SrCu3InO4 (Ama2)

SrCu3InO4 was built from BaCu3InS4 (Ama2) by replacing Ba by Sr, then replacing S by O.

r2SCAN: meta-GGA DFT (VASP), gave the structure
PBEsol: plane-wave DFT (VASP), relaxed for itself
SevenNet-l3i5: machine-learned potential, relaxed for itself

Computing times, on virtual CPUs of a shared Intel Xeon server
Method | k-points | One run
r2SCAN (VASP) | 2×4×4 | not given
r2SCAN (GPAW) | 2×4×4 | 3.5 min on 8 CPUs
PBEsol (VASP) | 2×4×4 | not given
SevenNet-l3i5 | n/a | under 1 s on 1 CPU
One run is the wall time to compute the 18-atom cell from scratch, at fixed geometry with those k-points, plus any analysis of its bands, orbitals and charges, which differs between methods.

A machine-learned potential finds that this structure, once disturbed, distorts and gains at least 116 meV per atom.

The crystal is orthorhombic (Ama2). Its primitive cell in extended XYZ format, in Å:
18
Lattice="8.9749 0 0 0 4.6354 2.9211 0 -4.6354 2.9211" pbc="T T T"
O 2.244 0.658 4.652
O 6.731 -0.658 4.652
O 2.244 -0.895 1.344
O 6.731 0.895 1.344
O 0.715 -2.166 4.434
O 8.26 2.166 4.434
O 3.772 -2.166 4.434
O 5.203 2.166 4.434
Cu 2.244 1.006 1.572
Cu 6.731 -1.006 1.572
Cu 1.031 1.777 3.479
Cu 7.944 -1.777 3.479
Cu 3.456 1.777 3.479
Cu 5.519 -1.777 3.479
In 2.244 -1.093 3.403
In 6.731 1.093 3.403
Sr 0 0 0.051
Sr 4.487 0 0.051

At 0 K, SevenNet-l3i5 finds it unstable, with imaginary vibration at the zone centre (down to 82i cm⁻¹).

Formation energy (eV/atom): r2SCAN gives −1.197, PBEsol gives −1.078, SevenNet-l3i5 gives −1.036
Volume per atom (Å³): r2SCAN gives 13.50, PBEsol gives 13.24, SevenNet-l3i5 gives 14.15

It has no band gap in r2SCAN.